Relaxed structures: TiSiS2

In TiSiS2, every S atom was replaced by Se or Te. Each began in the structure of TiSiS2, and the atoms and the lattice relaxed within its symmetry.

TiSiS2 (Pmm2), unstable to distortion according to a learned potential, relaxed in rev-vdW-DF2 (VASP):
{"group": "Pmm2", "cell": {"a": 3.302, "b": 3.355, "c": 6.327}, "sites": [["S", "1b", 0, 0.5, 0.5039], ["S", "1d", 0.5, 0.5, 0.9488], ["Si", "1c", 0.5, 0, 0.4166], ["Ti", "1a", 0, 0, 0.7974]]}

TiSiSe2 (Pmm2), relaxed in rev-vdW-DF2 (VASP):
{"group": "Pmm2", "cell": {"a": 3.501, "b": 3.562, "c": 6.477}, "sites": [["Se", "1b", 0, 0.5, 0.4877], ["Se", "1d", 0.5, 0.5, 0.9528], ["Si", "1c", 0.5, 0, 0.4334], ["Ti", "1a", 0, 0, 0.7928]]}

TiSiSe2 (Pmm2), held on the lattice of TiSiS2, relaxed in rev-vdW-DF2 (VASP):
{"group": "Pmm2", "cell": {"a": 3.302, "b": 3.355, "c": 6.327}, "sites": [["Se", "1b", 0, 0.5, 0.5005], ["Se", "1d", 0.5, 0.5, 0.977], ["Si", "1c", 0.5, 0, 0.3848], ["Ti", "1a", 0, 0, 0.8043]]}
